Crystal record: Ba5SrTi4O14 (Amm2)

This crystal was modelled from Sr3Ti2O7 (I4/mmm) by replacing 83.3% of the Sr by Ba in an ordered pattern.

We optimised the atoms and lattice with plane-wave HSE06 in VASP, keeping the symmetry. For comparison we relaxed it with r2SCAN (VASP).

Computing times, on virtual CPUs of a shared Intel Xeon server
Method | k-points | One run
HSE06 (VASP) | 2×2×2 | 22 min on 16 CPUs
r2SCAN (VASP) | 4×4×4 | 2.8 min on 12 CPUs
G0W0@r2SCAN (VASP) | 2×2×2 | 39 min on 16 CPUs
evGW0@PBEsol (VASP) | 2×2×2 | 46 min on 16 CPUs
One run is the wall time to compute the 24-atom cell from scratch, at fixed geometry with those k-points, plus any analysis of its bands, orbitals and charges, which differs between methods. Semilocal runs correct the energies, forces and stresses of HSE06 (VASP) for a coarse k-mesh, and a single run's time leaves them out.

The HSE06 k-mesh is coarse, which can put its gap about 0.1 eV off.

data_Ba5SrTi4O14
_symmetry_space_group_name_H-M 'Amm2'
_symmetry_Int_Tables_number 38
_cell_length_a 5.623
_cell_length_b 5.623
_cell_length_c 21.129
_cell_angle_alpha 90
_cell_angle_beta 90
_cell_angle_gamma 90
loop_
_atom_site_label
_atom_site_fract_x
_atom_site_fract_y
_atom_site_fract_z
O1 0 0 0.5006
O2 0.5 0 0.0007
O3 0 0 0.3142
O4 0.5 0 0.8114
O5 0.5 0 0.1872
O6 0 0 0.6873
O7 0.2517 0.252 0.0963
O8 0.2505 0.2507 0.4051
Ti1 0 0 0.4045
Ti2 0.5 0 0.9034
Ti3 0.5 0 0.0959
Ti4 0 0 0.5964
Ba1 0 0 0.0001
Ba2 0.5 0 0.4997
Ba3 0 0 0.1847
Sr1 0.5 0 0.6783
Ba4 0.5 0 0.315
Ba5 0 0 0.8152

Band gap (eV): HSE06 gives 3.42, r2SCAN gives 2.31
Formation energy (eV/atom): HSE06 gives −3.207, r2SCAN gives −3.384
Volume per atom (Å³): HSE06 gives 13.92, r2SCAN gives 14.06
Harmonic-mean electron mass (m_e): r2SCAN gives 0.681

In HSE06 the gap is direct in this ordered cell; the valence edge is mainly O p; the conduction edge is mainly Ti d. The self-consistent evGW0@PBEsol in the program VASP gives a band gap of 4.20 eV.

At 0 K, the machine-learned potential SevenNet-0 finds it unstable, with imaginary vibration at the zone centre (down to 185i cm⁻¹). Its HSE06 energy of mixing from Sr3Ti2O7 and Ba3Ti2O7 in the I4/mmm structure is +6 meV/atom.